Relaxed structures from a DFT study of P on O's site in Dy2O3 (Ia-3)

They can include metastable forms and reference structures, such as a clean host or a free molecule. Learned potentials proposed many of the starting structures, and made any amorphous part.

A periodic cell (Dy64O95P, charge +1), relaxed in r2SCAN:
160
Lattice="-10.5989 -10.5989 0 -10.5989 0 -10.5989 0 -10.5989 -10.5989" pbc="T T T"
O -12.062 -11.988 -20.216
O -14.849 -14.399 -19.855
O -17.246 -16.936 -19.758
Dy -12.981 -10.644 -18.656
Dy -13.592 -15.891 -18.551
Dy -15.901 -13.241 -18.24
Dy -10.584 -7.962 -18.201
O -17.246 -14.831 -17.41
O -14.556 -11.655 -17.411
O -16.89 -19.707 -17.301
O -14.865 -17.384 -17.27
O -11.709 -12.138 -17.31
O -9.205 -9.563 -17.305
O -19.514 -17.192 -17.159
O -12.258 -9.308 -17.144
O -14.402 -14.521 -16.967
Dy -18.405 -18.731 -16.05
Dy -21.063 -15.921 -15.952
Dy -10.741 -10.682 -16.026
Dy -13.256 -18.201 -15.898
Dy -15.874 -15.861 -15.897
Dy -10.608 -15.88 -15.895
Dy -18.519 -13.582 -15.906
Dy -13.298 -12.921 -15.901
P -10.435 -8.103 -15.046
O -14.434 -19.825 -14.854
O -17.349 -17.225 -14.861
O -12.106 -14.516 -14.857
O -9.14 -11.85 -14.86
O -14.399 -9.242 -14.851
O -11.643 -17.384 -14.538
O -16.934 -14.389 -14.518
O -14.865 -12.091 -14.519
O -14.522 -16.94 -14.399
O -19.795 -14.87 -14.414
O -9.229 -14.801 -14.398
O -12 -11.652 -14.429
O -6.789 -9.488 -14.447
O -11.554 -6.913 -14.394
Dy -15.903 -18.534 -13.595
Dy -10.621 -13.23 -13.589
Dy -12.909 -15.89 -13.252
Dy -2.987 -10.6 -13.257
Dy -18.199 -15.896 -13.233
Dy -13.584 -10.595 -13.238
Dy -8.251 -10.632 -13.2
Dy -12.901 -5.288 -13.227
Dy -10.596 -18.545 -12.928
Dy -5.288 -13.256 -12.917
Dy -15.897 -13.244 -12.895
Dy -10.63 -7.906 -12.48
O -11.97 -20.148 -12.123
O -9.226 -16.937 -12.125
O -14.525 -14.852 -12.085
O -17.266 -11.64 -12.086
O -6.683 -11.638 -12.138
O -11.653 -14.382 -11.977
O -20.136 -12.109 -11.979
O -9.55 -12.087 -11.968
O -12.004 -9.588 -11.983
O -14.862 -9.101 -11.961
O -4.261 -9.104 -11.994
O -6.333 -6.792 -11.96
O -9.2 -6.277 -11.978
O -11.634 -3.803 -11.972
O -12.099 -17.265 -11.667
O -17.389 -14.523 -11.63
O -6.78 -14.521 -11.648
O -14.398 -11.969 -11.634
O -3.816 -11.966 -11.646
O -9.079 -9.235 -11.638
O -12.145 -6.62 -11.534
Dy -7.953 -18.21 -10.627
Dy -15.879 -15.889 -10.587
Dy -10.606 -15.909 -10.617
Dy -13.253 -13.595 -10.59
Dy -18.537 -12.898 -10.595
Dy -7.953 -12.914 -10.604
Dy -15.907 -10.604 -10.595
Dy -5.307 -10.58 -10.619
Dy -2.639 -8.28 -10.623
Dy -13.243 -2.983 -10.613
Dy -10.614 -10.653 -10.539
Dy -13.297 -8.319 -10.537
Dy -7.903 -7.573 -10.546
Dy -10.584 -5.229 -10.529
O -9.135 -14.497 -9.61
O -17.401 -9.223 -9.554
O -12.1 -11.983 -9.526
O -6.794 -9.222 -9.55
O -14.409 -6.668 -9.543
O -3.789 -6.671 -9.544
O -9.085 -3.905 -9.516
O -9.56 -17.4 -9.273
O -6.35 -12.088 -9.256
O -1.032 -9.097 -9.27
O -14.845 -14.408 -9.208
O -16.939 -12.093 -9.211
O -3.953 -9.55 -9.156
O -11.634 -9.11 -9.202
O -9.553 -6.786 -9.202
O -11.967 -14.868 -9.099
O -9.223 -11.663 -9.084
O -14.531 -9.562 -9.081
O -6.658 -6.336 -9.076
O -11.975 -4.221 -9.081
O -9.224 -1.018 -9.096
Dy -10.606 -13.266 -8.279
Dy -5.283 -7.952 -8.287
Dy -15.896 -7.933 -8.312
Dy -10.589 -2.634 -8.298
Dy -8.222 -15.837 -8.058
Dy -18.2 -10.602 -7.947
Dy -12.911 -10.607 -7.912
Dy -7.607 -10.595 -7.946
Dy -8.279 -5.287 -7.91
Dy -2.968 -5.309 -7.936
Dy -10.598 -7.945 -7.587
Dy -5.292 -2.655 -7.594
O -14.525 -11.653 -6.766
O -9.223 -9.552 -6.793
O -1.335 -6.357 -6.754
O -11.977 -6.335 -6.793
O -6.67 -4.243 -6.764
O -9.533 -14.4 -6.677
O -11.646 -12.107 -6.66
O -6.339 -9.099 -6.673
O -4.23 -6.82 -6.662
O -9.548 -3.772 -6.657
O -6.796 -11.965 -6.359
O -12.097 -9.23 -6.324
O -9.104 -6.657 -6.324
O -3.794 -3.94 -6.341
O -6.794 -1.365 -6.339
Dy -2.653 -7.689 -5.35
Dy -13.23 -12.937 -5.288
Dy -10.59 -10.608 -5.294
Dy -5.303 -10.603 -5.305
Dy -7.944 -8.289 -5.297
Dy -5.278 -5.303 -5.29
Dy -7.952 -2.96 -5.289
Dy -5.305 -0.013 -5.293
O -9.093 -11.98 -4.261
O -6.776 -6.666 -4.26
O -1.449 -4.001 -4.273
O -9.55 -9.109 -3.937
O -6.339 -3.795 -3.931
O -4.252 -1.502 -3.928
O -11.966 -11.677 -3.797
O -6.667 -9.55 -3.807
O -3.864 -6.371 -3.819
Dy -10.576 -13.268 -3.001
Dy -5.289 -7.952 -2.999
Dy -8.282 -10.604 -2.658
Dy -7.607 -5.292 -2.661
O -3.903 -4.254 -1.539
O -6.338 -6.785 -1.399
O -9.094 -9.226 -1.074
Dy -10.589 -10.587 -0.025
Dy -5.281 -5.309 -0.03

A periodic cell (Dy64O95P, charge +3), relaxed in r2SCAN:
160
Lattice="-10.5989 -10.5989 0 -10.5989 0 -10.5989 0 -10.5989 -10.5989" pbc="T T T"
O -12.115 -11.968 -20.137
O -14.865 -14.422 -19.827
O -17.248 -16.952 -19.702
Dy -12.964 -10.592 -18.586
Dy -13.593 -15.901 -18.547
Dy -15.91 -13.253 -18.211
Dy -10.617 -7.922 -18.21
O -17.263 -14.855 -17.387
O -14.547 -11.651 -17.391
O -16.896 -19.686 -17.293
O -14.869 -17.38 -17.274
O -11.699 -12.15 -17.259
O -9.189 -9.512 -17.294
O -19.704 -17.275 -16.93
O -14.385 -14.518 -16.934
O -12.079 -9.269 -16.95
Dy -10.581 -10.704 -16.159
Dy -18.373 -18.815 -16.034
Dy -13.268 -18.217 -15.903
Dy -15.888 -15.881 -15.887
Dy -10.629 -15.889 -15.91
Dy -18.559 -13.581 -15.899
Dy -13.327 -12.942 -15.917
O -14.466 -19.825 -14.852
O -17.383 -17.247 -14.868
O -14.492 -9.209 -14.899
O -12.084 -14.435 -14.808
O -9.167 -11.933 -14.848
O -11.67 -17.368 -14.535
O -16.952 -14.394 -14.523
O -14.906 -12.11 -14.543
O -11.579 -6.809 -14.548
O -14.541 -16.951 -14.389
O -19.842 -14.854 -14.406
O -9.231 -14.852 -14.39
O -6.858 -9.517 -14.433
O -12.028 -11.404 -14.328
Dy -15.919 -18.54 -13.578
Dy -10.522 -13.34 -13.489
P -11.023 -10.456 -13.398
Dy -18.202 -15.863 -13.26
Dy -13.954 -10.591 -13.267
Dy -2.994 -10.592 -13.25
Dy -12.922 -5.268 -13.271
Dy -12.923 -15.895 -13.241
Dy -8.216 -10.764 -13.145
Dy -10.611 -18.536 -12.916
Dy -15.948 -13.279 -12.88
Dy -5.26 -13.276 -12.917
Dy -10.601 -7.712 -12.859
O -12.035 -9.583 -12.408
O -11.985 -20.138 -12.095
O -9.235 -16.932 -12.086
O -14.547 -14.854 -12.09
O -6.604 -11.68 -12.082
O -17.286 -11.63 -12.089
O -9.219 -6.274 -12.081
O -20.176 -12.091 -11.959
O -14.894 -9.087 -11.964
O -4.269 -9.092 -11.976
O -6.37 -6.78 -11.98
O -11.655 -3.816 -11.97
O -11.657 -14.412 -11.948
O -9.318 -12.372 -11.854
O -9.153 -9.223 -11.783
O -3.782 -11.972 -11.653
O -12.077 -6.713 -11.659
O -12.107 -17.261 -11.646
O -6.731 -14.571 -11.644
O -17.421 -14.511 -11.636
O -14.464 -11.98 -11.62
Dy -7.959 -18.211 -10.603
Dy -10.607 -15.918 -10.578
Dy -13.27 -13.605 -10.593
Dy -18.579 -12.895 -10.6
Dy -10.498 -10.746 -10.567
Dy -15.953 -10.609 -10.559
Dy -5.276 -10.596 -10.592
Dy -0.025 -10.582 -10.604
Dy -13.287 -8.298 -10.577
Dy -2.662 -8.27 -10.607
Dy -7.947 -7.603 -10.604
Dy -15.877 -5.33 -10.613
Dy -10.6 -5.253 -10.563
Dy -5.317 -5.299 -10.591
Dy -13.258 -2.988 -10.597
Dy -7.827 -13.045 -10.493
O -12.063 -11.986 -9.607
O -6.825 -9.229 -9.594
O -14.352 -6.703 -9.566
O -3.829 -6.662 -9.556
O -9.093 -14.575 -9.509
O -17.405 -9.226 -9.53
O -9.123 -3.911 -9.542
O -11.61 -9.152 -9.347
O -9.549 -17.413 -9.213
O -14.875 -14.399 -9.222
O -16.979 -12.088 -9.21
O -6.29 -12.057 -9.192
O -1.067 -9.095 -9.216
O -9.568 -6.794 -9.248
O -11.987 -14.858 -9.093
O -9.216 -11.674 -9.089
O -14.517 -9.554 -9.127
O -3.945 -9.535 -9.1
O -6.702 -6.349 -9.114
O -11.981 -4.256 -9.1
O -9.258 -1.016 -9.057
Dy -10.601 -13.287 -8.28
Dy -15.874 -7.94 -8.311
Dy -5.318 -7.936 -8.296
Dy -10.615 -2.664 -8.305
Dy -18.206 -10.615 -7.961
Dy -12.904 -10.619 -7.977
Dy -7.619 -10.585 -7.96
Dy -8.269 -15.915 -7.938
Dy -8.306 -5.301 -7.943
Dy -3.008 -5.304 -7.95
Dy -10.62 -7.951 -7.639
Dy -5.313 -2.66 -7.606
O -14.549 -11.629 -6.807
O -9.253 -9.54 -6.818
O -1.385 -6.362 -6.797
O -11.989 -6.344 -6.797
O -6.693 -4.252 -6.786
O -9.546 -14.407 -6.671
O -11.663 -12.104 -6.698
O -6.384 -9.09 -6.692
O -4.258 -6.809 -6.67
O -9.57 -3.782 -6.665
O -6.826 -11.969 -6.365
O -12.125 -9.229 -6.396
O -9.146 -6.662 -6.357
O -3.821 -3.923 -6.35
O -6.826 -1.364 -6.333
Dy -5.371 -10.582 -5.361
Dy -10.604 -15.864 -5.326
Dy -13.256 -12.904 -5.312
Dy -10.614 -10.599 -5.316
Dy -7.993 -8.278 -5.309
Dy -2.658 -7.625 -5.308
Dy -5.304 -5.295 -5.309
Dy -7.952 -3.001 -5.305
Dy -5.299 -0.032 -5.296
O -9.123 -11.968 -4.258
O -6.814 -6.659 -4.264
O -1.515 -3.929 -4.262
O -9.584 -9.1 -3.94
O -6.353 -3.798 -3.929
O -4.267 -1.492 -3.939
O -11.987 -11.64 -3.821
O -6.698 -9.549 -3.816
O -3.911 -6.348 -3.821
Dy -10.613 -13.237 -2.991
Dy -5.354 -7.907 -3.026
Dy -8.315 -10.589 -2.655
Dy -7.608 -5.301 -2.64
O -3.905 -4.274 -1.499
O -6.355 -6.805 -1.378
O -9.12 -9.219 -1.045

A periodic cell (Dy64O95P, atomic moments summing to 0.7 μB), relaxed in r2SCAN:
160
Lattice="-10.5989 -10.5989 0 -10.5989 0 -10.5989 0 -10.5989 -10.5989" pbc="T T T"
O -12.071 -11.976 -20.212
O -14.864 -14.398 -19.839
O -17.27 -16.944 -19.739
Dy -13.604 -15.891 -18.552
Dy -12.965 -10.627 -18.63
Dy -15.914 -13.238 -18.231
Dy -10.566 -7.989 -18.204
O -9.179 -9.618 -17.495
O -17.258 -14.84 -17.41
O -14.559 -11.648 -17.411
O -16.845 -19.77 -17.342
O -14.871 -17.394 -17.274
O -11.72 -12.162 -17.341
O -19.548 -17.23 -17.122
O -12.193 -9.307 -17.093
O -14.409 -14.521 -16.967
Dy -18.367 -18.774 -16.096
Dy -10.645 -10.724 -16.078
Dy -13.258 -18.206 -15.901
Dy -15.879 -15.869 -15.901
Dy -10.608 -15.882 -15.9
Dy -18.545 -13.603 -15.904
Dy -13.286 -12.918 -15.911
Dy -15.901 -10.602 -15.897
Dy -10.485 -5.426 -15.844
O -14.418 -19.837 -14.859
O -17.338 -17.249 -14.882
O -12.106 -14.523 -14.862
O -9.107 -11.903 -14.869
P -10.1 -8.423 -14.89
O -14.4 -9.245 -14.84
O -11.64 -17.391 -14.541
O -16.935 -14.405 -14.523
O -14.858 -12.099 -14.526
O -11.978 -11.663 -14.46
O -6.732 -9.522 -14.465
O -14.517 -16.946 -14.403
O -19.792 -14.869 -14.389
O -9.23 -14.822 -14.402
O -11.697 -6.768 -14.347
Dy -15.9 -18.552 -13.606
Dy -10.611 -13.229 -13.599
Dy -12.903 -15.897 -13.256
Dy -13.556 -10.598 -13.254
Dy -2.988 -10.607 -13.256
Dy -18.2 -15.925 -13.239
Dy -8.308 -10.557 -13.243
Dy -12.929 -5.263 -13.227
Dy -10.596 -18.552 -12.926
Dy -15.886 -13.262 -12.908
Dy -5.319 -13.236 -12.914
Dy -10.689 -7.841 -12.494
O -11.967 -20.156 -12.12
O -9.226 -16.945 -12.123
O -14.517 -14.867 -12.086
O -17.258 -11.658 -12.107
O -6.716 -11.601 -12.142
O -11.644 -14.389 -11.981
O -20.132 -12.11 -11.987
O -9.572 -12.059 -11.983
O -12.026 -9.572 -11.97
O -14.865 -9.11 -11.966
O -4.255 -9.103 -11.994
O -6.338 -6.817 -11.964
O -9.209 -6.248 -11.959
O -11.652 -3.773 -11.958
O -12.097 -17.271 -11.665
O -14.379 -11.984 -11.653
O -17.376 -14.549 -11.643
O -6.812 -14.509 -11.649
O -3.834 -11.956 -11.642
O -9.119 -9.203 -11.606
O -12.195 -6.575 -11.49
Dy -7.954 -18.215 -10.621
Dy -15.873 -15.909 -10.589
Dy -10.599 -15.909 -10.615
Dy -13.243 -13.606 -10.588
Dy -18.531 -12.925 -10.618
Dy -7.973 -12.889 -10.616
Dy -15.887 -10.623 -10.619
Dy -5.327 -10.57 -10.622
Dy -2.639 -8.29 -10.619
Dy -13.267 -2.972 -10.606
Dy -10.621 -10.629 -10.548
Dy -13.308 -8.312 -10.539
Dy -7.927 -7.575 -10.548
Dy -10.604 -5.221 -10.527
O -9.131 -14.497 -9.6
O -17.381 -9.237 -9.592
O -12.102 -11.991 -9.522
O -6.799 -9.216 -9.537
O -14.435 -6.663 -9.54
O -3.781 -6.684 -9.535
O -9.082 -3.919 -9.523
O -9.565 -17.401 -9.271
O -6.359 -12.087 -9.257
O -1.038 -9.103 -9.267
O -14.828 -14.438 -9.21
O -16.911 -12.138 -9.25
O -11.65 -9.103 -9.194
O -9.565 -6.782 -9.193
O -11.959 -14.88 -9.097
O -9.233 -11.66 -9.081
O -14.53 -9.572 -9.092
O -3.952 -9.555 -9.147
O -6.653 -6.342 -9.074
O -11.989 -4.212 -9.073
O -9.204 -1.058 -9.136
Dy -10.603 -13.28 -8.263
Dy -5.274 -7.954 -8.268
Dy -15.896 -7.944 -8.326
Dy -10.587 -2.639 -8.314
Dy -8.26 -15.852 -8.025
Dy -18.161 -10.637 -7.993
Dy -12.91 -10.614 -7.918
Dy -7.612 -10.597 -7.943
Dy -8.28 -5.296 -7.917
Dy -2.945 -5.34 -7.915
Dy -10.605 -7.945 -7.588
Dy -5.277 -2.685 -7.604
O -14.515 -11.679 -6.782
O -9.229 -9.551 -6.794
O -11.985 -6.336 -6.796
O -6.662 -4.268 -6.772
O -9.554 -14.433 -6.653
O -11.641 -12.102 -6.658
O -6.345 -9.103 -6.667
O -1.314 -6.386 -6.728
O -9.547 -3.777 -6.665
O -4.201 -6.839 -6.64
O -6.806 -11.971 -6.352
O -6.778 -1.398 -6.357
O -12.1 -9.232 -6.324
O -9.108 -6.661 -6.323
O -3.785 -3.957 -6.34
Dy -13.221 -12.946 -5.289
Dy -10.595 -10.609 -5.293
Dy -7.948 -8.293 -5.295
Dy -2.577 -7.682 -5.263
Dy -5.27 -5.329 -5.288
Dy -7.935 -2.983 -5.295
Dy -5.294 -0.039 -5.302
O -9.098 -11.982 -4.265
O -6.791 -6.675 -4.258
O -1.448 -3.969 -4.263
O -9.552 -9.113 -3.934
O -6.335 -3.808 -3.93
O -4.242 -1.517 -3.926
O -11.965 -11.665 -3.799
O -6.672 -9.556 -3.806
O -3.917 -6.358 -3.789
Dy -10.583 -13.27 -3.003
Dy -5.293 -7.955 -2.992
Dy -8.284 -10.612 -2.66
Dy -7.608 -5.297 -2.662
O -3.953 -4.22 -1.506
O -6.343 -6.783 -1.388
O -9.095 -9.231 -1.073
Dy -10.582 -10.597 -0.02
Dy -5.307 -5.291 -0.018

A periodic cell (Dy64O95P, charge +2, atomic moments summing to 0.6 μB), relaxed in r2SCAN:
160
Lattice="-10.5989 -10.5989 0 -10.5989 0 -10.5989 0 -10.5989 -10.5989" pbc="T T T"
O -12.069 -11.987 -20.198
O -14.85 -14.402 -19.846
O -17.253 -16.937 -19.728
Dy -12.985 -10.647 -18.644
Dy -13.588 -15.895 -18.546
Dy -15.906 -13.249 -18.233
Dy -10.605 -7.963 -18.181
O -17.256 -14.84 -17.398
O -14.554 -11.663 -17.406
O -16.869 -19.707 -17.304
O -14.863 -17.387 -17.269
O -11.698 -12.157 -17.309
O -9.192 -9.546 -17.279
O -12.253 -9.332 -17.083
O -19.587 -17.184 -17.032
O -14.402 -14.526 -16.961
Dy -10.715 -10.748 -16.055
Dy -18.34 -18.778 -16.05
Dy -13.252 -18.205 -15.895
Dy -15.87 -15.866 -15.893
Dy -10.608 -15.884 -15.894
Dy -18.512 -13.57 -15.896
Dy -13.305 -12.929 -15.895
P -10.468 -8.072 -15.144
O -17.349 -17.236 -14.858
O -9.131 -11.861 -14.86
O -14.412 -9.238 -14.856
O -14.431 -19.829 -14.846
O -12.105 -14.512 -14.847
O -11.642 -17.385 -14.531
O -16.938 -14.389 -14.517
O -14.862 -12.093 -14.518
O -6.791 -9.493 -14.453
O -14.52 -16.945 -14.393
O -19.822 -14.871 -14.428
O -9.229 -14.806 -14.395
O -11.983 -11.631 -14.438
O -11.502 -6.966 -14.44
Dy -15.892 -18.532 -13.585
Dy -10.618 -13.241 -13.582
Dy -18.199 -15.885 -13.244
Dy -12.905 -15.895 -13.246
Dy -8.228 -10.662 -13.192
Dy -13.594 -10.599 -13.245
Dy -2.983 -10.599 -13.247
Dy -12.926 -5.269 -13.207
Dy -10.596 -18.544 -12.919
Dy -5.287 -13.26 -12.911
Dy -15.898 -13.242 -12.894
Dy -10.61 -7.907 -12.498
O -11.97 -20.147 -12.106
O -9.227 -16.938 -12.101
O -14.525 -14.849 -12.088
O -17.268 -11.638 -12.084
O -6.67 -11.65 -12.126
O -11.644 -14.388 -11.966
O -20.143 -12.103 -11.966
O -9.539 -12.098 -11.968
O -11.985 -9.577 -12.026
O -14.855 -9.104 -11.967
O -4.261 -9.105 -11.983
O -6.338 -6.785 -11.968
O -9.204 -6.287 -12.006
O -11.643 -3.802 -11.969
O -12.096 -17.266 -11.652
O -9.069 -9.238 -11.669
O -17.397 -14.519 -11.637
O -6.779 -14.526 -11.646
O -14.396 -11.968 -11.638
O -3.812 -11.971 -11.644
O -12.13 -6.631 -11.574
Dy -7.954 -18.211 -10.61
Dy -15.887 -15.885 -10.597
Dy -10.606 -15.912 -10.601
Dy -13.255 -13.593 -10.596
Dy -18.537 -12.896 -10.596
Dy -7.946 -12.927 -10.592
Dy -10.608 -10.652 -10.555
Dy -15.904 -10.603 -10.599
Dy -5.301 -10.589 -10.608
Dy -13.29 -8.318 -10.552
Dy -2.644 -8.28 -10.614
Dy -7.9 -7.575 -10.556
Dy -13.246 -2.982 -10.6
Dy -10.582 -5.231 -10.537
O -9.117 -14.514 -9.582
O -6.8 -9.226 -9.558
O -14.399 -6.669 -9.552
O -3.801 -6.669 -9.55
O -12.096 -11.975 -9.542
O -17.394 -9.222 -9.548
O -9.087 -3.909 -9.526
O -9.556 -17.403 -9.223
O -14.852 -14.402 -9.215
O -16.941 -12.087 -9.211
O -6.349 -12.092 -9.248
O -11.627 -9.108 -9.222
O -1.044 -9.099 -9.239
O -9.555 -6.79 -9.216
O -11.97 -14.861 -9.091
O -9.222 -11.654 -9.098
O -14.52 -9.562 -9.094
O -3.954 -9.55 -9.142
O -6.668 -6.333 -9.09
O -11.973 -4.235 -9.088
O -9.227 -1.018 -9.082
Dy -10.608 -13.243 -8.301
Dy -5.305 -7.952 -8.302
Dy -15.875 -7.934 -8.32
Dy -10.586 -2.651 -8.308
Dy -8.241 -15.86 -8.019
Dy -18.195 -10.609 -7.955
Dy -2.99 -5.294 -7.956
Dy -12.906 -10.603 -7.923
Dy -7.61 -10.594 -7.945
Dy -8.282 -5.291 -7.916
Dy -10.597 -7.946 -7.592
Dy -5.295 -2.651 -7.598
O -14.523 -11.649 -6.771
O -9.225 -9.552 -6.791
O -1.371 -6.355 -6.751
O -11.976 -6.339 -6.79
O -6.672 -4.243 -6.766
O -9.532 -14.363 -6.691
O -11.646 -12.11 -6.664
O -6.34 -9.1 -6.675
O -4.271 -6.805 -6.679
O -9.548 -3.775 -6.659
O -6.799 -11.965 -6.357
O -12.097 -9.231 -6.332
O -9.104 -6.658 -6.329
O -3.798 -3.934 -6.341
O -6.792 -1.363 -6.337
Dy -10.536 -15.781 -5.411
Dy -2.741 -7.675 -5.396
Dy -13.241 -12.921 -5.292
Dy -10.589 -10.604 -5.293
Dy -5.313 -10.606 -5.304
Dy -7.946 -8.286 -5.296
Dy -5.295 -5.286 -5.287
Dy -7.95 -2.968 -5.29
Dy -5.286 -0.026 -5.29
O -6.775 -6.663 -4.251
O -1.479 -3.992 -4.258
O -9.096 -11.978 -4.248
O -9.552 -9.106 -3.931
O -6.341 -3.794 -3.925
O -4.253 -1.502 -3.923
O -11.967 -11.674 -3.796
O -6.669 -9.548 -3.802
O -3.846 -6.377 -3.832
Dy -10.58 -13.249 -2.984
Dy -5.298 -7.953 -2.992
Dy -8.285 -10.596 -2.651
Dy -7.613 -5.295 -2.651
O -3.91 -4.262 -1.526
O -6.34 -6.791 -1.383
O -9.097 -9.223 -1.057
Dy -10.591 -10.582 -0.011
Dy -5.294 -5.307 -0.013

A periodic cell (Dy64O95P, charge +5), relaxed in r2SCAN:
160
Lattice="-10.5989 -10.5989 0 -10.5989 0 -10.5989 0 -10.5989 -10.5989" pbc="T T T"
O -12.145 -11.973 -20.129
O -14.892 -14.422 -19.834
O -17.284 -16.942 -19.712
Dy -12.968 -10.597 -18.575
Dy -13.622 -15.9 -18.549
Dy -15.918 -13.275 -18.198
Dy -10.621 -7.933 -18.201
O -17.285 -14.859 -17.388
O -14.555 -11.663 -17.386
O -16.894 -19.695 -17.31
O -14.897 -17.377 -17.27
O -9.181 -9.515 -17.251
O -11.692 -12.152 -17.231
O -19.705 -17.26 -16.956
O -14.407 -14.521 -16.939
O -12.052 -9.3 -16.904
Dy -18.349 -18.757 -16.085
Dy -10.552 -10.733 -16.149
Dy -13.296 -18.22 -15.898
Dy -15.91 -15.871 -15.883
Dy -18.583 -13.579 -15.894
Dy -13.364 -12.954 -15.946
O -17.391 -17.227 -14.856
O -14.477 -9.232 -14.89
O -14.484 -19.825 -14.84
O -12.106 -14.464 -14.842
O -9.144 -11.962 -14.794
O -11.556 -6.856 -14.556
O -11.69 -17.377 -14.537
O -16.961 -14.378 -14.523
O -14.881 -12.113 -14.535
O -6.857 -9.462 -14.46
O -14.552 -16.939 -14.383
O -19.856 -14.858 -14.411
O -9.223 -14.931 -14.43
O -11.954 -11.46 -14.189
Dy -15.917 -18.508 -13.575
Dy -10.603 -13.508 -13.65
Dy -18.209 -15.842 -13.251
Dy -3.019 -10.603 -13.25
P -10.988 -10.541 -13.312
Dy -12.944 -5.28 -13.269
Dy -12.947 -15.929 -13.227
Dy -13.946 -10.605 -13.246
Dy -8.156 -10.616 -13.247
Dy -10.631 -18.558 -12.921
Dy -15.956 -13.275 -12.87
Dy -5.308 -13.298 -12.923
Dy -10.584 -7.702 -12.839
O -10.284 -11.588 -12.344
O -11.946 -9.736 -12.329
O -12.016 -20.149 -12.086
O -9.257 -16.947 -12.092
O -14.518 -14.832 -12.077
O -6.829 -11.73 -12.057
O -17.303 -11.635 -12.082
O -9.23 -6.258 -12.071
O -11.588 -14.409 -11.963
O -20.193 -12.103 -11.951
O -14.885 -9.094 -11.966
O -4.316 -9.111 -11.97
O -6.364 -6.76 -11.977
O -11.689 -3.832 -11.964
O -9.13 -9.185 -11.786
O -3.876 -11.978 -11.657
O -12.082 -6.746 -11.668
O -12.133 -17.27 -11.644
O -6.798 -14.565 -11.644
O -17.415 -14.507 -11.623
O -14.479 -11.973 -11.606
Dy -7.984 -18.223 -10.609
Dy -15.898 -15.881 -10.585
Dy -10.623 -15.947 -10.576
Dy -13.25 -13.567 -10.596
Dy -18.592 -12.901 -10.595
Dy -15.981 -10.613 -10.552
Dy -5.299 -10.581 -10.585
Dy -0.04 -10.592 -10.603
Dy -2.678 -8.285 -10.601
Dy -13.364 -8.25 -10.557
Dy -7.927 -7.571 -10.592
Dy -13.29 -2.983 -10.601
Dy -10.624 -5.251 -10.547
Dy -7.787 -13.027 -10.441
Dy -10.539 -10.482 -10.328
O -9.116 -14.538 -9.556
O -12.052 -11.9 -9.573
O -6.849 -9.241 -9.586
O -14.402 -6.674 -9.57
O -17.434 -9.226 -9.529
O -3.83 -6.668 -9.55
O -9.143 -3.922 -9.538
O -11.709 -9.034 -9.268
O -9.567 -17.412 -9.212
O -14.849 -14.378 -9.229
O -16.993 -12.094 -9.202
O -6.317 -12.119 -9.207
O -9.182 -11.685 -9.208
O -1.091 -9.101 -9.199
O -9.579 -6.814 -9.243
O -11.985 -14.827 -9.101
O -3.975 -9.568 -9.106
O -14.556 -9.54 -9.118
O -6.694 -6.34 -9.108
O -12.014 -4.257 -9.101
O -9.28 -1.022 -9.041
Dy -10.626 -13.269 -8.289
Dy -15.911 -7.928 -8.315
Dy -5.32 -7.932 -8.293
Dy -10.633 -2.677 -8.305
Dy -8.297 -15.897 -7.956
Dy -18.216 -10.625 -7.961
Dy -3 -5.302 -7.953
Dy -12.97 -10.602 -7.922
Dy -7.615 -10.582 -7.935
Dy -8.309 -5.305 -7.95
Dy -10.636 -7.928 -7.597
Dy -5.316 -2.671 -7.61
O -9.277 -9.578 -6.853
O -14.569 -11.639 -6.791
O -1.387 -6.376 -6.803
O -12.017 -6.346 -6.799
O -6.696 -4.262 -6.794
O -9.569 -14.396 -6.689
O -11.692 -12.104 -6.692
O -6.391 -9.108 -6.697
O -4.257 -6.821 -6.676
O -9.581 -3.793 -6.662
O -6.83 -11.978 -6.37
O -12.145 -9.229 -6.365
O -9.146 -6.679 -6.361
O -3.829 -3.938 -6.353
O -6.837 -1.369 -6.324
Dy -10.628 -5.349 -5.35
Dy -10.612 -15.866 -5.33
Dy -13.276 -12.924 -5.298
Dy -10.64 -10.61 -5.298
Dy -5.38 -10.59 -5.348
Dy -7.995 -8.299 -5.305
Dy -2.66 -7.638 -5.312
Dy -5.303 -5.316 -5.316
Dy -7.934 -3.026 -5.316
Dy -5.3 -0.032 -5.317
O -9.147 -11.975 -4.254
O -6.812 -6.692 -4.276
O -1.531 -3.954 -4.258
O -9.592 -9.103 -3.949
O -6.365 -3.835 -3.925
O -4.312 -1.496 -3.929
O -12.015 -11.659 -3.811
O -6.705 -9.566 -3.82
O -3.911 -6.373 -3.826
Dy -10.629 -13.248 -2.981
Dy -5.358 -7.928 -3.03
Dy -8.329 -10.602 -2.651
Dy -7.612 -5.357 -2.652
O -3.946 -4.273 -1.521
O -6.361 -6.82 -1.379
O -9.147 -9.23 -1.048
Dy -5.318 -5.322 -0.016
